Relaxed structures: VSb4

In VSb4, every V atom was replaced by Nb or Ta. Each began in the structure of VSb4, and the atoms and the lattice relaxed within its symmetry.

VSb4 (C2/c), spin-polarized, relaxed in rMS-RPBEl (VASP) (doubtful):
{"group": "C2/c", "cell": {"a": 6.403, "b": 12.997, "c": 7.492, "beta": 112.95}, "sites": [["Sb", "8f", 0.2371, 0.2741, 0.8109], ["Sb", "8f", 0.2444, 0.4284, 0.3432], ["V", "4e", 0, 0.0745, 0.25]]}

VSb4 (C2/c), spin-polarized, relaxed in HISS (our DFT code) (doubtful):
{"group": "C2/c", "cell": {"a": 6.442, "b": 13.068, "c": 7.572, "beta": 113.11}, "sites": [["Sb", "8f", 0.2321, 0.2683, 0.813], ["Sb", "8f", 0.2376, 0.4258, 0.3366], ["V", "4e", 0, 0.0773, 0.25]]}

NbSb4 (C2/c), relaxed in r2SCAN (our DFT code):
{"group": "C2/c", "cell": {"a": 6.48, "b": 13.325, "c": 6.955, "beta": 109.51}, "sites": [["Nb", "4e", 0, 0.0568, 0.75], ["Sb", "8f", 0.232, 0.2893, 0.3053], ["Sb", "8f", 0.2377, 0.4133, 0.8349]]}

NbSb4 (C2/c), relaxed in HSE06 (our DFT code):
{"group": "C2/c", "cell": {"a": 6.427, "b": 13.265, "c": 6.859, "beta": 109.27}, "sites": [["Nb", "4e", 0, 0.0556, 0.75], ["Sb", "8f", 0.2323, 0.2907, 0.3052], ["Sb", "8f", 0.2372, 0.4116, 0.8338]]}

NbSb4 (C2/c), relaxed in HISS (our DFT code):
{"group": "C2/c", "cell": {"a": 6.4, "b": 13.212, "c": 6.86, "beta": 109.36}, "sites": [["Nb", "4e", 0, 0.0562, 0.75], ["Sb", "8f", 0.2318, 0.2895, 0.3056], ["Sb", "8f", 0.2365, 0.412, 0.8334]]}

TaSb4 (C2/c), relaxed in r2SCAN (our DFT code):
{"group": "C2/c", "cell": {"a": 6.483, "b": 13.274, "c": 6.987, "beta": 109.71}, "sites": [["Sb", "8f", 0.2332, 0.289, 0.3061], ["Sb", "8f", 0.2399, 0.4148, 0.837], ["Ta", "4e", 0, 0.0579, 0.75]]}

TaSb4 (C2/c), relaxed in rMS-RPBEl (VASP):
{"group": "C2/c", "cell": {"a": 6.482, "b": 13.279, "c": 6.879, "beta": 109.35}, "sites": [["Sb", "8f", 0.2343, 0.2929, 0.3051], ["Sb", "8f", 0.2397, 0.4119, 0.8365], ["Ta", "4e", 0, 0.0549, 0.75]]}

TaSb4 (C2/c), relaxed in HSE06 (our DFT code):
{"group": "C2/c", "cell": {"a": 6.437, "b": 13.233, "c": 6.903, "beta": 109.49}, "sites": [["Sb", "8f", 0.2332, 0.2903, 0.3061], ["Sb", "8f", 0.2388, 0.4128, 0.8355], ["Ta", "4e", 0, 0.0565, 0.75]]}

TaSb4 (C2/c), relaxed in HISS (our DFT code):
{"group": "C2/c", "cell": {"a": 6.407, "b": 13.173, "c": 6.905, "beta": 109.62}, "sites": [["Sb", "8f", 0.2328, 0.2891, 0.3066], ["Sb", "8f", 0.2383, 0.4132, 0.8353], ["Ta", "4e", 0, 0.0572, 0.75]]}

TaSb4 (C2/c), held on the lattice of VSb4, relaxed in PBEsol (our DFT code):
{"group": "C2/c", "cell": {"a": 6.328, "b": 12.816, "c": 6.739, "beta": 109.56}, "sites": [["Sb", "8f", 0.2332, 0.2962, 0.3069], ["Sb", "8f", 0.2353, 0.4088, 0.8367], ["Ta", "4e", 0, 0.0519, 0.75]]}

TaSb4 (C2/c), held on the lattice of VSb4, relaxed in r2SCAN (our DFT code) (doubtful: it relaxed to a cell whose proportions differ from the given one's by over 8%):
{"group": "C2/c", "cell": {"a": 6.425, "b": 12.998, "c": 7.497, "beta": 112.73}, "sites": [["Sb", "8f", 0.2384, 0.2843, 0.8137], ["Sb", "8f", 0.2446, 0.4188, 0.3428], ["Ta", "4e", 0, 0.0635, 0.25]]}

TaSb4 (C2/c), held on the lattice of VSb4, relaxed in HSE06 (our DFT code) (doubtful: it relaxed to a cell whose proportions differ from the given one's by over 8%):
{"group": "C2/c", "cell": {"a": 6.419, "b": 13.007, "c": 7.542, "beta": 113.05}, "sites": [["Sb", "8f", 0.2391, 0.2839, 0.8148], ["Sb", "8f", 0.2455, 0.4183, 0.3423], ["Ta", "4e", 0, 0.0634, 0.25]]}

TaSb4 (C2/c), held on the lattice of VSb4, relaxed in HISS (our DFT code) (doubtful: it relaxed to a cell whose proportions differ from the given one's by over 8%):
{"group": "C2/c", "cell": {"a": 6.444, "b": 13.067, "c": 7.572, "beta": 113.09}, "sites": [["Sb", "8f", 0.2381, 0.282, 0.8147], ["Sb", "8f", 0.2463, 0.4195, 0.3412], ["Ta", "4e", 0, 0.0649, 0.25]]}
